Mg2Ge2P3Bi (C2)

Mg2Ge2P3Bi was derived from Mg2Si2P3As (C2) by replacing As by Bi, then replacing Si by Ge.

Structure relaxed by r2SCAN in our DFT code. Also run on that structure: the hybrid HSE06 (our DFT code). Relaxed separately: PBEsol (our DFT code) and r2SCAN+SOC (our DFT code).

Computing times, on virtual CPUs of a shared AMD EPYC server
Method | k-points | One run
r2SCAN (our DFT code) | 5×5×5 | 75 s on 1 CPU
PBEsol (our DFT code) | 5×5×5 | 49 s on 1 CPU
r2SCAN+SOC (our DFT code) | 5×5×5 | 70 s on 2 CPUs
HSE06 (our DFT code) | 3×3×3 | 58 s on 1 CPU
DD-RSH-CAM (VASP) | 3×3×3 | not given
One run is the wall time to compute the 8-atom cell from scratch, at fixed geometry with those k-points, plus any analysis of its bands, orbitals and charges, which differs between methods. One run of DD-RSH-CAM (VASP) leaves out the run for its permittivity.

The formation energy's elemental references include orthorhombic P.

Property | Method and value
Band gap (eV) | r2SCAN gives 1.14, HSE06 gives 1.41, PBEsol gives 0.69, r2SCAN+SOC gives 1.00
Formation energy (eV/atom) | r2SCAN gives −0.251, PBEsol gives −0.166, r2SCAN+SOC gives −0.246
Volume per atom (Å³) | r2SCAN gives 24.50, PBEsol gives 24.26, r2SCAN+SOC gives 24.53
Bulk modulus (GPa) | PBEsol gives 55
Harmonic-mean electron mass (m_e) | r2SCAN gives 0.194, PBEsol gives 0.149, r2SCAN+SOC gives 0.199
Harmonic-mean hole mass (m_e) | r2SCAN gives 0.24, PBEsol gives 0.20, r2SCAN+SOC gives 0.24
Shear modulus (GPa) | PBEsol gives 23

In r2SCAN the gap is direct; the valence edge is mainly P p and Bi p. Local-orbital PBEsol in the program CP2K has no result, as its relaxation didn't settle in 14 steps.

At 0 K, r2SCAN finds no imaginary vibration at the zone centre.

data_Mg2Ge2P3Bi
_symmetry_space_group_name_H-M 'C2'
_symmetry_Int_Tables_number 5
_cell_length_a 12.423
_cell_length_b 5.877
_cell_length_c 6.052
_cell_angle_alpha 90
_cell_angle_beta 117.47
_cell_angle_gamma 90
loop_
_atom_site_label
_atom_site_fract_x
_atom_site_fract_y
_atom_site_fract_z
Mg1 0.3553 0.4815 0.1405
Ge1 0.3707 0.0281 0.6057
P1 0 0.7405 0.5
P2 0.2525 0.2719 0.715
Bi1 0 0.261 0